Relaxed structures: ScGa2AlN4

In ScGa2AlN4, one Al atom in 4 was replaced by Si or Cd. All runs used one cell of 32 atoms, in which the atoms and the lattice relaxed.

Si substituting for Al in ScGa2AlN4 (P-42m), 1 in 4, relaxed in PBEsol (Quantum ESPRESSO):
{"group": "I-42m", "cell": {"a": 9.179, "c": 8.949}, "sites": [["Al", "2b", 0, 0, 0.5], ["Al", "4c", 0, 0.5, 0], ["Ga", "16j", 0.002, 0.2495, 0.249], ["N", "8i", 0.1108, 0.1108, 0.8828], ["N", "8i", 0.118, 0.118, 0.3732], ["N", "16j", 0.1179, 0.3801, 0.6267], ["Sc", "8i", 0.2499, 0.2499, 0.9995], ["Si", "2a", 0, 0, 0]]}

Cd substituting for Al in ScGa2AlN4 (P-42m), 1 in 4, spin-polarized, relaxed in PBEsol (Quantum ESPRESSO):
{"group": "I-42m", "cell": {"a": 9.175, "c": 9.221}, "sites": [["Al", "2b", 0, 0, 0.5], ["Al", "4c", 0, 0.5, 0], ["Cd", "2a", 0, 0, 0], ["Ga", "16j", 0.0007, 0.2542, 0.2574], ["N", "8i", 0.1196, 0.1196, 0.3775], ["N", "8i", 0.1324, 0.1324, 0.8502], ["N", "16j", 0.1139, 0.3801, 0.1243], ["Sc", "8i", 0.2478, 0.2478, 0.0008]]}
